Relaxed structures from a DFT study of interstitial N in Pb2ZrTiO6 (R3m)

They can include metastable forms and reference structures, such as a clean host or a free molecule. Learned potentials proposed many of the starting structures, and made any amorphous part.

A periodic cell (NO36Pb12Ti6Zr6, charge -3), relaxed in r2SCAN:
61
Lattice="5.7339 -6.621 -4.7477 -2.867 8.2762 -4.7477 5.7339 6.621 4.7477" pbc="T T T"
O 4.223 2.4 -7.772
Ti 2.921 1.735 -6.328
O 4.312 0.803 -5.357
N 3.091 3.361 -5.44
O 4.215 5.932 -5.343
O 1.29 5.745 -5.202
O 7.049 5.747 -5.248
O 5.493 -1.724 -5.146
Pb 3.176 -1.83 -5.046
Pb 5.523 3.301 -4.92
Zr 5.798 -0.047 -3.952
Zr 8.664 4.89 -3.981
Zr 2.703 4.877 -3.831
O 1.471 3.194 -3.412
O 8.548 6.686 -3
O 3.012 6.854 -3.009
O 7.28 -0.836 -2.903
O 5.63 1.792 -2.933
O -1.208 4.228 -2.933
O 4.406 4.226 -2.918
O 1.48 9.086 -2.87
O 7.235 9.094 -2.863
O 4.213 9.205 -2.918
O 4.264 -0.856 -2.783
O 7.145 4.142 -2.812
Pb 2.979 1.472 -2.635
Pb 8.875 1.562 -2.568
Pb 5.862 6.371 -2.601
Pb 0 6.723 -2.564
Pb 5.924 -3.384 -2.491
O 1.5 5.008 -2.092
Ti 0.28 3.43 -1.81
Ti 2.919 -1.682 -1.582
Ti 8.662 -1.72 -1.572
Ti 5.8 3.245 -1.579
Ti 2.875 8.211 -1.605
O 1.441 2.515 -0.658
O 9.915 2.58 -0.656
O 4.187 12.514 -0.676
O 2.807 -0.037 -0.559
O 8.551 0.007 -0.592
O 4.289 2.559 -0.586
O 5.696 4.962 -0.604
O 1.441 7.436 -0.622
O 4.252 7.426 -0.575
O 7.118 7.543 -0.582
O 2.936 9.928 -0.64
O 7.083 2.469 -0.542
Pb 5.858 9.658 -0.454
Pb 0.187 -0.142 -0.207
Pb 5.985 -0.146 -0.193
Pb 2.984 4.939 -0.209
Zr 2.935 1.647 0.747
Zr 8.718 1.64 0.744
Zr 5.801 6.545 0.804
O 8.524 3.43 1.826
O 2.717 3.337 1.929
O 4.25 5.718 1.934
O 7.294 5.87 1.898
O 5.448 8.248 1.908
Pb 5.955 3.094 2.143

A periodic cell (NO36Pb12Ti6Zr6, charge -1), relaxed in r2SCAN:
61
Lattice="5.7339 -6.621 -4.7477 -2.867 8.2762 -4.7477 5.7339 6.621 4.7477" pbc="T T T"
O 4.302 2.369 -7.633
O 1.582 2.577 -7.478
Ti 2.844 1.642 -6.241
N 1.279 5.243 -5.561
O 5.775 -1.644 -5.298
O 4.316 0.794 -5.279
O 3.169 3.262 -5.265
O 4.201 5.913 -5.343
O 7.052 5.761 -5.199
Pb 5.632 3.251 -4.851
O 1.285 6.434 -4.721
Zr 5.694 -0.018 -3.87
Zr 2.821 4.964 -3.934
Zr 8.559 4.956 -3.902
O 7.271 -0.842 -2.893
O 5.708 1.764 -2.881
O 4.492 4.215 -2.92
O 1.562 8.976 -2.896
O 4.272 9.087 -2.86
O 4.247 -0.932 -2.783
O 1.421 4.033 -2.837
O 7.202 3.994 -2.795
O 3.118 6.686 -2.782
O 8.653 6.706 -2.835
Pb 5.876 -3.342 -2.524
Pb 2.702 1.648 -2.495
Pb 8.529 1.712 -2.46
Pb 5.539 6.509 -2.492
Pb -0.164 6.604 -2.458
Ti 2.896 -1.676 -1.556
Ti 8.653 -1.667 -1.508
Ti -0.005 3.327 -1.5
Ti 5.72 3.29 -1.525
Ti 2.839 8.238 -1.51
O 2.628 0.141 -0.659
O 8.578 0.016 -0.552
O 7.121 2.431 -0.572
O 4.278 2.552 -0.568
O 9.973 2.578 -0.573
O 5.816 4.969 -0.566
O 2.954 9.944 -0.594
O 4.194 12.533 -0.584
O 1.404 2.569 -0.493
O 4.307 7.436 -0.508
O 1.466 7.468 -0.527
O 7.229 7.519 -0.455
Pb 0.223 -0.065 -0.126
Pb 5.927 0.01 -0.101
Pb 2.78 4.937 -0.055
Pb 8.477 4.942 -0.115
Pb 5.651 9.893 -0.104
Zr 2.944 1.632 0.849
Zr 8.703 1.621 0.871
Zr 5.688 6.615 0.874
O 8.36 3.424 1.776
O 7.264 5.766 1.842
O 4.441 10.758 1.837
O 2.805 3.381 1.919
O 4.24 5.684 1.935
O 5.78 8.311 2.001
Pb 5.914 3.243 2.234

A periodic cell (NO36Pb12Ti6Zr6, charge +1), relaxed in r2SCAN:
61
Lattice="5.7339 -6.621 -4.7477 -2.867 8.2762 -4.7477 5.7339 6.621 4.7477" pbc="T T T"
O 4.244 2.497 -7.628
O 1.553 2.563 -7.458
Ti 2.842 1.648 -6.215
N 1.23 5.234 -5.561
O 5.786 -1.629 -5.297
O 4.371 0.808 -5.305
O 4.177 5.912 -5.308
O 3.19 3.248 -5.217
O 7.042 5.75 -5.197
Pb 5.675 3.165 -4.872
O 1.24 6.254 -4.77
Zr 2.933 4.907 -3.853
Zr 8.547 4.975 -3.933
Zr 5.654 -0.063 -3.822
O 7.238 -0.861 -2.858
O 5.73 1.755 -2.87
O -1.22 4.225 -2.942
O 4.552 4.208 -2.887
O 4.258 9.124 -2.9
O 7.265 3.995 -2.755
O 8.707 6.739 -2.848
O 1.554 9.036 -2.799
O 4.237 -0.941 -2.717
O 1.509 4.084 -2.738
O 3.121 6.68 -2.716
Pb 2.651 1.656 -2.553
Pb 6.068 -3.488 -2.548
Pb 8.441 1.694 -2.51
Pb 5.623 6.579 -2.498
Pb -0.227 6.525 -2.427
Ti 2.747 -1.599 -1.644
Ti 2.809 8.198 -1.553
Ti 8.643 -1.667 -1.505
Ti -0.014 3.332 -1.52
Ti 5.704 3.289 -1.524
O 2.631 0.128 -0.62
O 7.092 2.378 -0.579
O 9.97 2.571 -0.614
O 3.073 9.956 -0.562
O 4.21 12.548 -0.602
O 8.513 -0.004 -0.515
O 1.355 2.558 -0.47
O 4.271 2.593 -0.538
O 5.856 4.986 -0.548
O 1.54 7.475 -0.451
O 7.26 7.488 -0.46
O 4.447 7.597 -0.534
Pb 6.057 0.035 -0.157
Pb 8.428 4.937 -0.208
Pb 0.178 -0.021 -0.087
Pb 2.681 4.893 -0.11
Pb 5.501 9.761 -0.114
Zr 2.984 1.6 0.818
Zr 8.721 1.679 0.859
Zr 5.632 6.572 0.874
O 8.283 3.479 1.713
O 2.72 3.369 1.922
O 7.269 5.871 1.856
O 5.809 8.402 1.876
O 4.206 5.717 1.96
Pb 5.881 3.129 2.196

A periodic cell (NO36Pb12Ti6Zr6, charge +1, atomic moments summing to 1.5 μB), relaxed in r2SCAN:
61
Lattice="5.7339 -6.621 -4.7477 -2.867 8.2762 -4.7477 5.7339 6.621 4.7477" pbc="T T T"
O 4.251 2.467 -7.618
Ti 2.853 1.659 -6.216
N 1.243 5.263 -5.519
O 5.803 -1.636 -5.28
O 4.345 0.852 -5.26
O 4.165 5.907 -5.343
O 3.113 3.297 -5.242
O 7.03 5.757 -5.17
Pb 5.727 3.138 -4.9
O 1.277 6.269 -4.735
Zr 8.583 4.963 -3.937
Zr 5.619 -0.077 -3.818
Zr 3.023 4.904 -3.802
O 7.263 -0.823 -2.883
O 5.827 1.758 -2.867
O -1.216 4.212 -2.911
O 4.592 4.173 -2.871
O 4.253 9.157 -2.85
O 1.531 4.062 -2.777
O 3.11 6.712 -2.789
O 8.687 6.728 -2.837
O 1.542 9.026 -2.824
O 7.291 9.151 -2.754
O 7.294 4.043 -2.717
Pb 6.023 -3.433 -2.573
O 4.273 -0.938 -2.644
Pb 8.396 1.612 -2.532
Pb 2.62 1.735 -2.542
Pb 5.71 6.618 -2.465
Pb -0.184 6.558 -2.417
Ti 2.663 -1.505 -1.742
Ti 8.65 -1.679 -1.497
Ti -0.045 3.325 -1.527
Ti 5.715 3.27 -1.509
Ti 2.81 8.206 -1.536
O 2.625 0.093 -0.621
O 10 2.574 -0.58
O 4.21 12.523 -0.634
O 8.512 -0.001 -0.507
O 7.149 2.45 -0.548
O 1.399 2.557 -0.504
O 4.299 2.557 -0.544
O 5.876 4.974 -0.536
O 1.486 7.474 -0.494
O 4.357 7.503 -0.53
O 7.2 7.513 -0.516
O 2.965 9.927 -0.548
Pb 8.38 4.851 -0.335
Pb 0.133 -0.02 -0.054
Pb 6.012 -0.028 -0.129
Pb 2.664 4.893 -0.099
Pb 5.549 9.752 -0.122
Zr 2.953 1.605 0.822
Zr 8.705 1.676 0.864
Zr 5.586 6.591 0.854
O 8.346 3.49 1.757
O 7.273 5.9 1.797
O 2.75 3.38 1.91
O 5.816 8.37 1.91
O 4.225 5.713 1.989
Pb 5.876 3.097 2.205

A periodic cell (NO36Pb12Ti6Zr6, charge +3), relaxed in r2SCAN:
61
Lattice="5.7339 -6.621 -4.7477 -2.867 8.2762 -4.7477 5.7339 6.621 4.7477" pbc="T T T"
O 4.082 2.539 -7.604
N 1.113 3.961 -6.782
Ti 3.006 1.624 -6.196
O 7.186 5.68 -5.374
O 4.292 0.669 -5.318
O 4.339 5.715 -5.288
O 5.685 -1.715 -5.186
O 2.95 3.117 -5.073
O 1.41 6.022 -5.133
Pb 3.025 -1.49 -4.941
Pb 5.814 3.411 -4.869
Pb 2.76 8.106 -4.805
Zr 2.861 4.929 -3.977
Zr 8.585 5.111 -3.878
Zr 5.801 0.05 -3.837
O 5.615 1.804 -2.885
O 6.981 4.234 -2.885
O 8.387 6.884 -2.939
O 4.192 -0.931 -2.848
O 7.223 -0.909 -2.765
Pb 8.797 1.853 -2.772
O 1.284 4.108 -2.811
O 4.272 4.092 -2.782
O 2.869 6.676 -2.827
O 1.447 8.94 -2.837
O 4.196 9.106 -2.824
Pb 6.167 -3.072 -2.66
Pb 2.993 1.869 -2.57
O 7.018 9.437 -2.607
Pb 5.752 6.538 -2.49
Pb 0.278 6.599 -2.47
Ti 8.71 -1.661 -1.564
Ti 2.885 -1.537 -1.458
Ti 5.671 3.351 -1.548
Ti 2.942 8.313 -1.496
Ti 0.01 3.318 -1.399
O 7.114 2.586 -0.593
O 5.584 4.988 -0.569
O 4.333 12.336 -0.56
O 2.708 0.023 -0.539
O 10.032 2.409 -0.451
O 1.369 2.46 -0.488
O 4.267 2.487 -0.544
O 1.47 7.368 -0.52
O 4.272 7.45 -0.458
O 7.228 7.351 -0.525
O 8.686 -0.162 -0.43
O 2.841 9.85 -0.41
Pb 0.123 0.142 -0.184
Pb 3.027 5.094 -0.197
Pb 5.613 9.935 0.157
Zr 8.353 1.53 0.475
Zr 2.911 1.656 0.866
Zr 5.842 6.581 0.854
O 2.814 3.385 1.9
O 7.233 5.461 1.86
O 4.254 5.681 1.895
O 5.617 8.321 1.939
O 4.224 10.658 1.989
O 8.847 3.047 2.101
Pb 5.775 3.39 2.282

A periodic cell (NO36Pb12Ti6Zr6, charge -2, atomic moments summing to 0.8 μB), relaxed in r2SCAN:
61
Lattice="5.7339 -6.621 -4.7477 -2.867 8.2762 -4.7477 5.7339 6.621 4.7477" pbc="T T T"
O 4.205 2.516 -7.693
Ti 2.863 1.57 -6.364
O 4.302 0.72 -5.388
N 3.152 3.307 -5.415
O 4.21 5.894 -5.354
O 1.295 5.729 -5.213
O 7.048 5.759 -5.243
O 5.503 -1.805 -5.097
Pb 3.147 -1.847 -5.025
Pb 5.567 3.281 -4.891
Zr 8.632 4.912 -3.985
Zr 5.777 -0.06 -3.948
Zr 2.73 4.907 -3.856
O 1.644 3.186 -3.597
O 5.64 1.805 -2.961
O -1.18 4.276 -2.955
O 8.647 6.736 -3.015
O 3.026 6.856 -2.999
O 7.263 -0.826 -2.89
O 4.446 4.272 -2.903
O 4.21 9.219 -2.906
O 4.26 -0.853 -2.763
O 7.172 4.148 -2.783
O 1.492 9.107 -2.844
O 7.243 9.093 -2.84
Pb 2.993 1.486 -2.61
Pb 8.857 1.536 -2.572
Pb 5.694 6.387 -2.614
Pb -0.018 6.695 -2.617
Pb 5.9 -3.398 -2.536
O 1.465 4.952 -2.12
Ti 0.238 3.432 -1.764
Ti 2.92 -1.689 -1.577
Ti 8.644 -1.719 -1.567
Ti 5.807 3.259 -1.567
Ti 2.851 8.227 -1.595
O 1.441 2.486 -0.697
O 9.942 2.543 -0.673
O 4.192 12.482 -0.69
O 8.51 -0.006 -0.565
O 4.279 2.549 -0.606
O 5.696 4.964 -0.575
O 1.445 7.407 -0.623
O 4.267 7.423 -0.602
O 7.167 7.503 -0.587
O 2.92 9.917 -0.594
O 2.781 -0.059 -0.495
O 7.085 2.471 -0.537
Pb 5.71 9.686 -0.374
Pb 0.236 -0.1 -0.249
Pb 5.989 -0.105 -0.203
Pb 2.962 4.966 -0.195
Zr 8.722 1.62 0.763
Zr 2.943 1.657 0.777
Zr 5.797 6.553 0.808
O 8.541 3.441 1.809
O 5.477 8.342 1.829
O 2.753 3.392 1.884
O 7.266 5.883 1.932
O 4.241 5.795 1.961
Pb 5.971 3.104 2.124

A periodic cell (NO36Pb12Ti6Zr6, atomic moments summing to 0.8 μB), relaxed in r2SCAN:
61
Lattice="5.7339 -6.621 -4.7477 -2.867 8.2762 -4.7477 5.7339 6.621 4.7477" pbc="T T T"
O 4.256 2.474 -7.631
O 1.56 2.556 -7.468
Ti 2.845 1.642 -6.228
N 1.271 5.274 -5.552
O 5.794 -1.636 -5.286
O 4.352 0.817 -5.287
O 4.184 5.91 -5.338
O 3.17 3.26 -5.239
O 7.039 5.755 -5.187
Pb 5.644 3.202 -4.867
O 1.27 6.372 -4.753
Zr 2.874 4.943 -3.892
Zr 8.554 4.955 -3.92
Zr 5.656 -0.052 -3.846
O 7.264 -0.823 -2.878
O 5.757 1.764 -2.876
O 4.523 4.213 -2.899
O 4.259 9.139 -2.87
O 7.237 4.014 -2.762
O 1.467 4.092 -2.778
O 3.13 6.702 -2.753
O 8.701 6.727 -2.847
O 1.559 9.024 -2.829
O 4.25 -0.914 -2.719
Pb 6.012 -3.458 -2.568
Pb 2.648 1.63 -2.54
Pb 8.424 1.658 -2.508
Pb 5.597 6.54 -2.495
Pb -0.205 6.525 -2.439
Ti 2.817 -1.622 -1.6
Ti 8.651 -1.675 -1.51
Ti -0.024 3.316 -1.519
Ti 5.699 3.289 -1.533
Ti 2.818 8.208 -1.529
O 2.609 0.146 -0.634
O 7.114 2.419 -0.575
O 9.992 2.563 -0.583
O 3.012 9.946 -0.56
O 4.213 12.535 -0.593
O 8.522 0.003 -0.521
O 1.394 2.584 -0.487
O 4.285 2.573 -0.548
O 5.85 4.978 -0.549
O 1.512 7.471 -0.479
O 4.39 7.517 -0.515
O 7.246 7.501 -0.465
Pb 8.407 4.924 -0.185
Pb 0.192 -0.061 -0.1
Pb 6.019 0.019 -0.137
Pb 2.679 4.89 -0.114
Pb 5.547 9.761 -0.126
Zr 2.968 1.61 0.829
Zr 8.719 1.655 0.858
Zr 5.646 6.574 0.882
O 8.329 3.462 1.741
O 7.285 5.836 1.844
O 4.483 10.813 1.838
O 2.753 3.386 1.911
O 5.822 8.365 1.928
O 4.23 5.713 1.979
Pb 5.914 3.142 2.209

A periodic cell (NO36Pb12Ti6Zr6, charge +2, atomic moments summing to 0.8 μB), relaxed in r2SCAN:
61
Lattice="5.7339 -6.621 -4.7477 -2.867 8.2762 -4.7477 5.7339 6.621 4.7477" pbc="T T T"
O 4.109 2.533 -7.579
N 1.156 3.976 -6.762
Ti 2.989 1.637 -6.207
O 7.171 5.678 -5.362
O 4.273 0.667 -5.316
O 4.328 5.703 -5.299
O 5.664 -1.726 -5.174
O 1.406 6.025 -5.121
O 2.93 3.092 -5.041
Pb 3.071 -1.52 -4.921
Pb 5.83 3.428 -4.882
Pb 2.77 8.127 -4.811
Zr 2.867 4.931 -3.975
Zr 8.593 5.098 -3.879
Zr 5.815 0.059 -3.848
O 5.614 1.812 -2.894
O 6.965 4.241 -2.872
O 8.382 6.871 -2.937
O 4.198 -0.884 -2.83
O 7.241 -0.869 -2.759
O 1.265 4.122 -2.822
O 4.247 4.074 -2.764
O 2.85 6.667 -2.826
O 1.428 8.929 -2.844
O 4.16 9.087 -2.818
Pb 6.118 -3.088 -2.725
Pb 8.848 1.835 -2.715
Pb 3.036 1.849 -2.593
O 7.041 9.379 -2.627
Pb 0.267 6.628 -2.498
Pb 5.795 6.572 -2.479
Ti 8.683 -1.654 -1.561
Ti 2.889 -1.556 -1.461
Ti 5.694 3.356 -1.543
Ti 2.928 8.309 -1.503
Ti 0.033 3.332 -1.448
O 7.114 2.571 -0.566
O 2.698 0.006 -0.532
O 10.029 2.39 -0.517
O 1.36 2.469 -0.48
O 4.282 2.456 -0.55
O 5.571 4.971 -0.545
O 7.205 7.335 -0.538
O 1.448 7.359 -0.538
O 4.252 7.437 -0.45
O 4.33 12.316 -0.55
O 8.68 -0.164 -0.393
O 2.804 9.848 -0.42
Pb 0.092 0.181 -0.165
Pb 3.046 5.106 -0.202
Pb 5.617 9.934 0.057
Zr 8.391 1.554 0.548
Zr 2.909 1.668 0.852
Zr 5.852 6.586 0.866
O 2.85 3.391 1.892
O 7.23 5.463 1.87
O 4.259 5.697 1.915
O 5.638 8.304 1.954
O 4.208 10.667 2.005
O 8.84 3.096 2.053
Pb 5.779 3.405 2.282

A periodic cell (NO36Pb12Ti6Zr6, charge +3), relaxed in r2SCAN:
61
Lattice="5.7339 -6.621 -4.7477 -2.867 8.2762 -4.7477 5.7339 6.621 4.7477" pbc="T T T"
O 4.345 2.294 -7.569
O 1.625 2.482 -7.517
Pb 3.033 4.735 -7.047
Ti 2.865 1.589 -6.218
O 7.192 5.731 -5.3
O 1.597 5.887 -5.288
O 4.392 0.798 -5.22
O 3.013 3.284 -5.201
O 4.424 5.686 -5.22
O -1.277 5.96 -4.961
O 5.501 -1.779 -4.874
Pb 5.576 3.587 -4.919
N 4.565 -2.056 -4.017
Zr 5.961 0.318 -3.955
Zr 8.569 4.939 -3.992
Zr 2.726 4.939 -3.792
O 4.41 -1.11 -3.135
O 3.047 6.74 -2.869
O 1.666 9.12 -2.856
O 7.224 -0.898 -2.801
O 4.425 4.147 -2.809
O 7.197 4.051 -2.768
O 1.607 -0.767 -2.709
Pb -0.297 6.64 -2.659
O 8.668 6.593 -2.676
Pb 5.508 6.723 -2.671
O 4.457 9.008 -2.724
Pb 2.71 1.481 -2.57
O 5.711 1.713 -2.635
O 1.35 4.272 -2.516
Pb 8.57 1.809 -2.429
Ti -0.009 3.149 -1.701
Ti 2.89 8.286 -1.601
Ti 2.76 -1.745 -1.474
Ti 8.574 -1.578 -1.509
Ti 5.622 3.32 -1.532
Pb 8.2 5.017 -0.726
O 3.217 0.03 -0.646
O 10.127 2.246 -0.586
O 1.438 2.377 -0.54
O 7.264 2.568 -0.499
O 5.844 4.978 -0.502
O 1.61 7.418 -0.534
O 4.418 7.48 -0.54
Pb 5.545 9.755 -0.508
O 3.083 9.937 -0.549
O 8.659 -0.073 -0.44
O 4.362 2.658 -0.378
O 7.294 7.441 -0.417
Pb 5.643 -0.129 -0.207
Pb 11.311 0.107 -0.101
Pb 2.866 4.862 -0.038
Zr 2.85 1.585 0.789
Zr 5.709 6.564 0.844
Zr 8.612 1.781 0.869
O 2.901 3.311 1.926
O 4.251 5.684 1.921
O 5.854 8.377 1.856
Pb 5.462 3.232 2.082
O 4.328 10.71 2.103
O 8.522 3.285 2.238

A periodic cell (NO36Pb12Ti6Zr6, charge +3), relaxed in r2SCAN:
61
Lattice="5.7339 -6.621 -4.7477 -2.867 8.2762 -4.7477 5.7339 6.621 4.7477" pbc="T T T"
O 4.285 2.446 -7.589
Ti 2.883 1.715 -6.229
Pb 5.938 3.555 -5.578
O 4.329 0.76 -5.356
O 2.824 3.349 -5.346
O 4.345 5.704 -5.285
O 7.137 5.742 -5.307
O 5.732 -1.692 -5.248
O 1.434 5.896 -5.248
Pb 2.884 -1.423 -4.872
Zr 5.751 -0.099 -3.995
Zr 2.752 5.039 -3.994
Zr 8.538 4.958 -3.869
N 4.61 2.665 -3.465
O 4.165 -0.743 -2.866
O 5.514 1.945 -2.876
O 4.453 3.805 -2.864
O 8.699 6.696 -2.88
O 4.273 9.082 -2.857
O 7.167 -0.904 -2.792
O 1.389 4.082 -2.842
O 3.044 6.671 -2.822
O 7.24 8.948 -2.818
O 1.456 8.997 -2.797
O 7.144 4.018 -2.717
Pb 5.987 -3.311 -2.561
Pb 2.466 1.405 -2.602
Pb -0.164 6.797 -2.613
Pb 8.756 1.861 -2.505
Pb 5.724 6.891 -2.546
Ti 2.906 -1.672 -1.534
Ti 8.614 -1.56 -1.492
Ti 0.043 3.346 -1.531
Ti 2.856 8.234 -1.503
Ti 5.94 3.409 -1.292
O 2.732 -0.013 -0.553
O 10.072 2.437 -0.577
O 2.839 9.929 -0.584
O 7.216 2.401 -0.492
O 1.435 2.521 -0.537
O 4.426 2.523 -0.493
O 5.711 5.005 -0.497
O 1.516 7.417 -0.471
O 7.273 7.415 -0.462
O 4.358 7.539 -0.537
O 4.335 12.372 -0.542
O 8.543 -0.065 -0.432
Pb 5.938 0.051 -0.052
Pb 2.841 4.957 -0.069
Pb 5.664 9.961 -0.099
Pb 0.084 -0.019 -0.045
Zr 2.98 1.656 0.676
Zr 8.728 1.728 0.892
Zr 5.641 6.614 0.857
O 2.775 3.314 1.928
O 8.574 3.443 1.93
O 4.137 5.754 1.901
O 7.204 5.788 1.911
O 5.779 8.354 1.914
O 4.352 10.613 1.866
Pb 5.952 3.316 2.296

A periodic cell (NO36Pb12Ti6Zr6, charge +2, atomic moments summing to 0.8 μB), relaxed in r2SCAN:
61
Lattice="5.7339 -6.621 -4.7477 -2.867 8.2762 -4.7477 5.7339 6.621 4.7477" pbc="T T T"
O 4.147 2.58 -7.555
Ti 2.866 1.658 -6.216
O 5.552 -1.63 -5.294
O 4.374 0.974 -5.306
O 2.803 3.323 -5.252
O 4.351 5.728 -5.271
O 7.178 5.865 -5.275
O 1.501 5.85 -5.226
Pb 5.646 3.28 -4.823
Zr 5.806 0.038 -3.951
Zr 8.539 4.923 -3.955
Zr 2.882 5.049 -3.845
N 2.873 -0.356 -3.515
O 5.772 1.749 -2.855
O 7.239 9.005 -2.887
O 7.188 -0.916 -2.837
O 1.756 -0.781 -2.834
O 3.998 -0.681 -2.784
O 4.346 4.037 -2.824
O 1.36 4.143 -2.8
O 7.087 4.16 -2.765
O 8.727 6.696 -2.824
O 2.943 6.783 -2.84
O 1.563 9.147 -2.816
O 4.243 9.088 -2.826
O 3.007 -3.199 -2.743
Pb 5.77 -3.44 -2.473
Pb 2.874 2.041 -2.479
Pb -0.144 6.536 -2.496
Pb 5.741 6.768 -2.508
Pb 8.6 1.506 -2.442
Ti 8.57 -1.664 -1.474
Ti 0.005 3.291 -1.497
Ti 5.735 3.328 -1.487
Ti 2.845 8.268 -1.5
Ti 2.877 -1.79 -1.313
Pb 8.633 4.693 -0.671
O 10.023 2.478 -0.567
O 7.118 7.489 -0.607
O 2.825 9.933 -0.551
O 8.534 -0.001 -0.538
O 4.327 2.486 -0.501
O 7.174 2.514 -0.518
O 1.431 2.593 -0.478
O 5.711 4.956 -0.489
O 1.481 7.419 -0.51
O 4.329 7.516 -0.511
O 4.32 12.379 -0.474
O 2.801 -0.09 -0.38
Pb 5.789 0.078 -0.05
Pb 5.742 9.888 -0.052
Pb 2.887 4.889 -0.018
Zr 2.839 1.581 0.845
Zr 5.681 6.649 0.798
Zr 8.604 1.744 0.931
O 2.995 3.421 1.89
O 4.227 5.84 1.923
O 5.801 8.39 1.901
O 4.345 10.734 1.922
Pb 5.525 3.169 2.217
Pb 5.701 6.581 4.708

A periodic cell (NO36Pb12Ti6Zr6, charge +1, atomic moments summing to 1.5 μB), relaxed in r2SCAN:
61
Lattice="5.7339 -6.621 -4.7477 -2.867 8.2762 -4.7477 5.7339 6.621 4.7477" pbc="T T T"
O 4.122 2.524 -7.63
Ti 2.924 1.655 -6.294
O 5.997 -1.545 -5.384
O 4.307 0.887 -5.304
O 2.775 3.322 -5.269
O 1.434 5.847 -5.283
O 4.323 5.791 -5.269
O 7.144 5.879 -5.218
Pb 0.293 3.171 -5.072
Pb 5.917 3.27 -4.826
N 4.463 -3.588 -4.683
Zr 5.653 -0.042 -3.92
Zr 3.023 4.989 -3.872
Zr 8.729 4.878 -3.825
O 0.262 1.83 -2.959
O 1.338 4.238 -2.968
O 4.21 -0.947 -2.864
O 7.245 -0.816 -2.875
O 7.059 4.194 -2.875
O 5.852 1.735 -2.83
O 2.786 6.724 -2.805
O 8.528 6.72 -2.846
O 1.374 8.998 -2.822
O 4.038 9.155 -2.844
O 4.367 4.066 -2.738
O 7.082 9.062 -2.745
Pb 2.735 1.47 -2.55
Pb 8.321 1.486 -2.563
Pb 6.006 6.528 -2.542
Pb 0.202 6.741 -2.529
Pb 5.895 -3.311 -2.42
Ti 0.222 3.466 -1.755
Ti 2.904 -1.72 -1.528
Ti 8.664 -1.632 -1.474
Ti 5.702 3.296 -1.483
Ti 2.888 8.258 -1.473
O 10.27 2.039 -0.728
O 2.833 0.022 -0.563
O 1.569 2.623 -0.636
O 7.312 2.599 -0.59
O 7.18 7.473 -0.557
O 8.436 0.009 -0.512
O 5.823 4.978 -0.507
O 4.285 7.538 -0.505
O 1.436 7.552 -0.482
O 2.771 9.989 -0.546
O 4.258 12.509 -0.474
O 4.471 2.436 -0.406
Pb 5.593 -0.014 -0.086
Pb 8.368 4.933 -0.11
Pb 2.758 4.961 -0.063
Pb 3.016 14.653 -0.147
Zr 2.846 1.697 0.836
Zr 8.468 1.565 0.925
Zr 5.673 6.641 0.863
O 2.817 3.446 1.912
O 7.242 5.858 1.921
O 8.339 3.384 1.998
O 4.226 5.843 2.007
O 4.34 10.664 2.111
Pb 5.781 3.274 2.299

A periodic cell (NO36Pb12Ti6Zr6, charge -1), relaxed in r2SCAN:
61
Lattice="5.7339 -6.621 -4.7477 -2.867 8.2762 -4.7477 5.7339 6.621 4.7477" pbc="T T T"
O 4.253 2.451 -7.533
Ti 2.847 1.695 -6.282
N 2.447 3.518 -5.57
O 4.259 0.515 -5.389
O 4.267 5.826 -5.354
O 5.951 -1.665 -5.286
O 7.116 5.776 -5.28
O 1.348 5.941 -5.158
Pb 0.092 3.32 -4.845
Pb 5.876 3.425 -4.812
O 3.425 2.855 -4.728
Zr 5.674 0.056 -3.905
Zr 2.893 4.975 -3.9
Zr 8.654 4.995 -3.879
O 7.216 8.995 -2.969
O 7.284 -0.75 -2.883
O 5.695 1.815 -2.911
O 2.869 6.739 -2.876
O 8.585 6.759 -2.91
O 4.271 9.012 -2.864
O 1.568 9.135 -2.88
O 4.244 -0.884 -2.823
O 1.466 4.026 -2.841
O 7.236 4.016 -2.823
O -1.247 4.266 -2.81
O 4.56 4.351 -2.807
Pb 5.88 -3.223 -2.556
Pb 2.696 1.62 -2.468
Pb 8.413 1.718 -2.456
Pb -0.052 6.579 -2.46
Pb 5.652 6.744 -2.499
Ti 2.91 -1.627 -1.486
Ti 8.618 -1.595 -1.521
Ti -0.023 3.319 -1.503
Ti 5.669 3.385 -1.507
Ti 2.847 8.313 -1.513
O 8.604 0.011 -0.569
O 7.113 2.41 -0.567
O 4.266 2.598 -0.553
O 10.011 2.556 -0.565
O 4.268 7.426 -0.561
O 1.412 7.551 -0.557
O 2.903 9.967 -0.578
O 4.237 12.521 -0.583
O 2.844 0.047 -0.526
O 1.379 2.452 -0.518
O 5.872 4.967 -0.489
O 7.154 7.484 -0.549
Pb 2.746 4.966 -0.102
Pb 8.512 5.112 -0.113
Pb 5.726 0.021 -0.044
Zr 2.873 1.656 0.862
Zr 8.596 1.729 0.858
Zr 5.673 6.639 0.855
O 2.726 3.449 1.848
O 4.272 5.675 1.932
O 7.274 5.852 1.862
O 5.752 8.407 1.877
O 8.53 3.411 1.965
Pb 5.791 3.402 2.296
Pb 5.703 6.632 4.674
